Relaxed structures: MoPt9In2

In MoPt9In2, one Pt atom in 18 (site 3 of 4) was replaced by Cu or Zn. All runs used one cell of 24 atoms, in which the atoms and the lattice relaxed.

MoPt9In2 (P4/mmm), relaxed in r2SCAN:
{"group": "P4/mmm", "cell": {"a": 3.984, "c": 12.0}, "sites": [["In", "2g", 0, 0, 0.3344], ["Mo", "1a", 0, 0, 0], ["Pt", "1c", 0.5, 0.5, 0], ["Pt", "2e", 0, 0.5, 0.5], ["Pt", "2h", 0.5, 0.5, 0.3288], ["Pt", "4i", 0, 0.5, 0.157]]}

MoPt9In2 (P4/mmm), relaxed in PBEsol:
{"group": "P4/mmm", "cell": {"a": 3.963, "c": 11.936}, "sites": [["In", "2g", 0, 0, 0.3341], ["Mo", "1a", 0, 0, 0], ["Pt", "1c", 0.5, 0.5, 0], ["Pt", "2e", 0, 0.5, 0.5], ["Pt", "2h", 0.5, 0.5, 0.3289], ["Pt", "4i", 0, 0.5, 0.1571]]}

MoPt9In2 (P4/mmm), relaxed in r2SCAN+SOC:
{"group": "P4/mmm", "cell": {"a": 3.983, "c": 11.994}, "sites": [["In", "2g", 0, 0, 0.3343], ["Mo", "1a", 0, 0, 0], ["Pt", "1c", 0.5, 0.5, 0], ["Pt", "2e", 0, 0.5, 0.5], ["Pt", "2h", 0.5, 0.5, 0.3288], ["Pt", "4i", 0, 0.5, 0.1571]]}

Cu substituting for Pt (site 3 of 4) in MoPt9In2 (P4/mmm), 1 in 18, relaxed in r2SCAN:
{"group": "I4mm", "cell": {"a": 5.625, "c": 23.908}, "sites": [["Cu", "2a", 0, 0, 0.1647], ["In", "4b", 0, 0.5, 0.1668], ["In", "4b", 0, 0.5, 0.3323], ["Mo", "4b", 0, 0.5, 0.0006], ["Pt", "2a", 0, 0, 0.0009], ["Pt", "2a", 0, 0, 0.3341], ["Pt", "2a", 0, 0, 0.4998], ["Pt", "2a", 0, 0, 0.6647], ["Pt", "2a", 0, 0, 0.8358], ["Pt", "8c", 0.2485, 0.2485, 0.2482], ["Pt", "8c", 0.2495, 0.2495, 0.0803], ["Pt", "8c", 0.2498, 0.2498, 0.4217]]}

Cu substituting for Pt (site 3 of 4) in MoPt9In2 (P4/mmm), 1 in 18, relaxed in PBEsol:
{"group": "I4mm", "cell": {"a": 5.594, "c": 23.79}, "sites": [["Cu", "2a", 0, 0, 0.1647], ["In", "4b", 0, 0.5, 0.1667], ["In", "4b", 0, 0.5, 0.3325], ["Mo", "4b", 0, 0.5, 0.0006], ["Pt", "2a", 0, 0, 0.0008], ["Pt", "2a", 0, 0, 0.3342], ["Pt", "2a", 0, 0, 0.4998], ["Pt", "2a", 0, 0, 0.6646], ["Pt", "2a", 0, 0, 0.8357], ["Pt", "8c", 0.2486, 0.2486, 0.2483], ["Pt", "8c", 0.2496, 0.2496, 0.0802], ["Pt", "8c", 0.2498, 0.2498, 0.4216]]}

Cu substituting for Pt (site 3 of 4) in MoPt9In2 (P4/mmm), 1 in 18, relaxed in r2SCAN+SOC:
{"group": "I4mm", "cell": {"a": 5.624, "c": 23.881}, "sites": [["Cu", "2a", 0, 0, 0.1648], ["In", "4b", 0, 0.5, 0.1667], ["In", "4b", 0, 0.5, 0.3324], ["Mo", "4b", 0, 0.5, 0.0005], ["Pt", "2a", 0, 0, 0.001], ["Pt", "2a", 0, 0, 0.3341], ["Pt", "2a", 0, 0, 0.4999], ["Pt", "2a", 0, 0, 0.6646], ["Pt", "2a", 0, 0, 0.8356], ["Pt", "8c", 0.2485, 0.2485, 0.2483], ["Pt", "8c", 0.2495, 0.2495, 0.0803], ["Pt", "8c", 0.2499, 0.2499, 0.4216]]}

Zn substituting for Pt (site 3 of 4) in MoPt9In2 (P4/mmm), 1 in 18, relaxed in r2SCAN:
{"group": "I4mm", "cell": {"a": 5.651, "c": 23.783}, "sites": [["In", "4b", 0, 0.5, 0.1666], ["In", "4b", 0, 0.5, 0.3324], ["Mo", "4b", 0, 0.5, 0.0002], ["Pt", "2a", 0, 0, 0.001], ["Pt", "2a", 0, 0, 0.3337], ["Pt", "2a", 0, 0, 0.5001], ["Pt", "2a", 0, 0, 0.6645], ["Pt", "2a", 0, 0, 0.8359], ["Pt", "8c", 0.2491, 0.2491, 0.2478], ["Pt", "8c", 0.2495, 0.2495, 0.4217], ["Pt", "8c", 0.2496, 0.2496, 0.0807], ["Zn", "2a", 0, 0, 0.166]]}

Zn substituting for Pt (site 3 of 4) in MoPt9In2 (P4/mmm), 1 in 18, relaxed in PBEsol:
{"group": "I4mm", "cell": {"a": 5.618, "c": 23.69}, "sites": [["In", "4b", 0, 0.5, 0.1665], ["In", "4b", 0, 0.5, 0.3326], ["Mo", "4b", 0, 0.5, 0.0002], ["Pt", "2a", 0, 0, 0.0009], ["Pt", "2a", 0, 0, 0.3338], ["Pt", "2a", 0, 0, 0.5], ["Pt", "2a", 0, 0, 0.6644], ["Pt", "2a", 0, 0, 0.836], ["Pt", "8c", 0.2493, 0.2493, 0.248], ["Pt", "8c", 0.2495, 0.2495, 0.4216], ["Pt", "8c", 0.2497, 0.2497, 0.0805], ["Zn", "2a", 0, 0, 0.166]]}

Zn substituting for Pt (site 3 of 4) in MoPt9In2 (P4/mmm), 1 in 18, relaxed in r2SCAN+SOC:
{"group": "I4mm", "cell": {"a": 5.647, "c": 23.781}, "sites": [["In", "4b", 0, 0.5, 0.1665], ["In", "4b", 0, 0.5, 0.3325], ["Mo", "4b", 0, 0.5, 0.0001], ["Pt", "2a", 0, 0, 0.001], ["Pt", "2a", 0, 0, 0.3338], ["Pt", "2a", 0, 0, 0.5001], ["Pt", "2a", 0, 0, 0.6645], ["Pt", "2a", 0, 0, 0.8359], ["Pt", "8c", 0.2491, 0.2491, 0.2479], ["Pt", "8c", 0.2496, 0.2496, 0.4216], ["Pt", "8c", 0.2496, 0.2496, 0.0806], ["Zn", "2a", 0, 0, 0.1662]]}
